Relaxed structures: InTe

In InTe, a fraction x of the Te atoms was replaced by S. Every composition used one cell of 8 atoms with 4 of these sites, and the atoms and the lattice relaxed.

InTe (I4/mcm), relaxed in HSE06 (our DFT code):
{"group": "I4/mcm", "cell": {"a": 8.575, "c": 7.19}, "sites": [["In", "4a", 0, 0, 0.25], ["In", "4b", 0, 0.5, 0.25], ["Te", "8h", 0.1794, 0.3206, 0.5]]}

InTe (I4/mcm), relaxed in r2SCAN-L (VASP):
{"group": "I4/mcm", "cell": {"a": 8.596, "c": 7.239}, "sites": [["In", "4a", 0, 0, 0.25], ["In", "4b", 0, 0.5, 0.25], ["Te", "8h", 0.1798, 0.3202, 0.5]]}

InTe (I4/mcm), relaxed in rSCAN (VASP):
{"group": "I4/mcm", "cell": {"a": 8.615, "c": 7.198}, "sites": [["In", "4a", 0, 0, 0.25], ["In", "4b", 0, 0.5, 0.25], ["Te", "8h", 0.1793, 0.3207, 0.5]]}

InTe (I4/mcm), relaxed in HISS (our DFT code):
{"group": "I4/mcm", "cell": {"a": 8.572, "c": 7.171}, "sites": [["In", "4a", 0, 0, 0.25], ["In", "4b", 0, 0.5, 0.25], ["Te", "8h", 0.1777, 0.3223, 0.5]]}

In4Te3S (Fmm2), unstable to distortion according to a learned potential, relaxed in PBEsol (our DFT code):
{"group": "Fmm2", "cell": {"a": 6.922, "b": 11.6, "c": 11.657}, "sites": [["In", "8b", 0.25, 0.25, 0.247], ["In", "8d", 0.2415, 0, 0.4932], ["S", "4a", 0, 0, 0.334], ["Te", "4a", 0, 0, 0.6899], ["Te", "8c", 0, 0.1877, 0.9978]]}

In4Te3S (Fmm2), unstable to distortion according to a learned potential, relaxed in r2SCAN (our DFT code):
{"group": "Fmm2", "cell": {"a": 7.049, "b": 12.001, "c": 12.005}, "sites": [["In", "8b", 0.25, 0.25, 0.2451], ["In", "8d", 0.2415, 0, 0.4944], ["S", "4a", 0, 0, 0.3425], ["Te", "4a", 0, 0, 0.6835], ["Te", "8c", 0, 0.1797, 0.9975]]}

In4Te3S (Fmm2), unstable to distortion according to a learned potential, relaxed in LDA (GPAW):
{"group": "Fmm2", "cell": {"a": 6.827, "b": 11.435, "c": 11.479}, "sites": [["In", "8b", 0.25, 0.25, 0.2473], ["In", "8d", 0.2417, 0, 0.4931], ["S", "4a", 0, 0, 0.3319], ["Te", "4a", 0, 0, 0.691], ["Te", "8c", 0, 0.1886, 0.9982]]}

In4Te3S (Fmm2), unstable to distortion according to a learned potential, relaxed in r2SCAN-L (VASP):
{"group": "Fmm2", "cell": {"a": 7.084, "b": 11.958, "c": 11.998}, "sites": [["In", "8b", 0.25, 0.25, 0.2494], ["In", "8d", 0.2415, 0, 0.4926], ["S", "4a", 0, 0, 0.3399], ["Te", "4a", 0, 0, 0.6818], ["Te", "8c", 0, 0.1805, 0.9971]]}

In4Te3S (Fmm2), unstable to distortion according to a learned potential, relaxed in HISS (our DFT code):
{"group": "Fmm2", "cell": {"a": 7.017, "b": 11.951, "c": 12.012}, "sites": [["In", "8b", 0.25, 0.25, 0.2454], ["In", "8d", 0.2414, 0, 0.4945], ["S", "4a", 0, 0, 0.3453], ["Te", "4a", 0, 0, 0.6812], ["Te", "8c", 0, 0.1781, 0.9968]]}

In2TeS (Ima2), unstable to distortion according to a learned potential, relaxed in HSE06 (our DFT code):
{"group": "Ima2", "cell": {"a": 6.858, "b": 8.41, "c": 8.317}, "sites": [["In", "4a", 0, 0, 0.2513], ["In", "4a", 0, 0, 0.7632], ["S", "4b", 0.25, 0.6523, 0.4158], ["Te", "4b", 0.25, 0.1842, 0.5697]]}

In2TeS (Ima2), unstable to distortion according to a learned potential, relaxed in LDA (GPAW):
{"group": "Ima2", "cell": {"a": 6.649, "b": 7.992, "c": 7.973}, "sites": [["In", "4a", 0, 0, 0.2518], ["In", "4a", 0, 0, 0.7646], ["S", "4b", 0.25, 0.666, 0.4237], ["Te", "4b", 0.25, 0.1916, 0.5599]]}

In2TeS (Ima2), unstable to distortion according to a learned potential, relaxed in r2SCAN-L (VASP):
{"group": "Ima2", "cell": {"a": 6.877, "b": 8.375, "c": 8.302}, "sites": [["In", "4a", 0, 0, 0.2496], ["In", "4a", 0, 0, 0.7644], ["S", "4b", 0.25, 0.6553, 0.4179], ["Te", "4b", 0.25, 0.1846, 0.5681]]}

In2TeS (Ima2), unstable to distortion according to a learned potential, relaxed in rSCAN (VASP):
{"group": "Ima2", "cell": {"a": 6.842, "b": 8.403, "c": 8.317}, "sites": [["In", "4a", 0, 0, 0.2502], ["In", "4a", 0, 0, 0.7637], ["S", "4b", 0.25, 0.6535, 0.4172], ["Te", "4b", 0.25, 0.1849, 0.5689]]}

In2TeS (Ima2), unstable to distortion according to a learned potential, relaxed in HISS (our DFT code):
{"group": "Ima2", "cell": {"a": 6.822, "b": 8.397, "c": 8.295}, "sites": [["In", "4a", 0, 0, 0.25], ["In", "4a", 0, 0, 0.7634], ["S", "4b", 0.25, 0.6506, 0.4155], ["Te", "4b", 0.25, 0.1832, 0.5711]]}

In4TeS3 (Fmm2), unstable to distortion according to a learned potential, relaxed in PBEsol (our DFT code):
{"group": "Fmm2", "cell": {"a": 6.669, "b": 11.291, "c": 11.128}, "sites": [["In", "8b", 0.25, 0.25, 0.2506], ["In", "8d", 0.243, 0, 0.0074], ["S", "4a", 0, 0, 0.6699], ["S", "8c", 0, 0.1688, 0.0024], ["Te", "4a", 0, 0, 0.3092]]}

In4TeS3 (Fmm2), unstable to distortion according to a learned potential, relaxed in r2SCAN (our DFT code):
{"group": "Fmm2", "cell": {"a": 6.743, "b": 11.486, "c": 11.599}, "sites": [["In", "8b", 0.25, 0.25, 0.2587], ["In", "8d", 0.2434, 0, 0.4915], ["S", "4a", 0, 0, 0.8357], ["S", "8c", 0, 0.1644, 0.4915], ["Te", "4a", 0, 0, 0.1809]]}

In4TeS3 (Fmm2), unstable to distortion according to a learned potential, relaxed in LDA (GPAW):
{"group": "Fmm2", "cell": {"a": 6.573, "b": 11.067, "c": 10.975}, "sites": [["In", "8b", 0.25, 0.25, 0.2496], ["In", "8d", 0.2431, 0, 0.0076], ["S", "4a", 0, 0, 0.6721], ["S", "8c", 0, 0.1716, 0.0024], ["Te", "4a", 0, 0, 0.3086]]}

In4TeS3 (Fmm2), unstable to distortion according to a learned potential, relaxed in r2SCAN-L (VASP):
{"group": "Fmm2", "cell": {"a": 6.778, "b": 11.513, "c": 11.566}, "sites": [["In", "8b", 0.25, 0.25, 0.2589], ["In", "8d", 0.2431, 0, 0.491], ["S", "4a", 0, 0, 0.8348], ["S", "8c", 0, 0.1643, 0.4922], ["Te", "4a", 0, 0, 0.1811]]}

In4TeS3 (Fmm2), unstable to distortion according to a learned potential, relaxed in HISS (our DFT code):
{"group": "Fmm2", "cell": {"a": 6.718, "b": 11.529, "c": 11.537}, "sites": [["In", "8b", 0.25, 0.25, 0.2563], ["In", "8d", 0.2431, 0, 0.492], ["S", "4a", 0, 0, 0.8384], ["S", "8c", 0, 0.1613, 0.4923], ["Te", "4a", 0, 0, 0.1804]]}

InS (I4/mcm), unstable to distortion according to a learned potential, relaxed in HSE06 (our DFT code):
{"group": "I4/mcm", "cell": {"a": 7.913, "c": 6.624}, "sites": [["In", "4a", 0, 0, 0.25], ["In", "4b", 0, 0.5, 0.25], ["S", "8h", 0.1659, 0.3341, 0.5]]}

InS (I4/mcm), unstable to distortion according to a learned potential, relaxed in LDA (GPAW):
{"group": "I4/mcm", "cell": {"a": 7.559, "c": 6.465}, "sites": [["In", "4a", 0, 0, 0.25], ["In", "4b", 0, 0.5, 0.25], ["S", "8h", 0.1747, 0.3253, 0.5]]}

InS (I4/mcm), unstable to distortion according to a learned potential, relaxed in r2SCAN-L (VASP):
{"group": "I4/mcm", "cell": {"a": 7.859, "c": 6.643}, "sites": [["In", "4a", 0, 0, 0.25], ["In", "4b", 0, 0.5, 0.25], ["S", "8h", 0.1682, 0.3318, 0.5]]}

InS (I4/mcm), unstable to distortion according to a learned potential, relaxed in HISS (our DFT code):
{"group": "I4/mcm", "cell": {"a": 7.879, "c": 6.585}, "sites": [["In", "4a", 0, 0, 0.25], ["In", "4b", 0, 0.5, 0.25], ["S", "8h", 0.1652, 0.3348, 0.5]]}
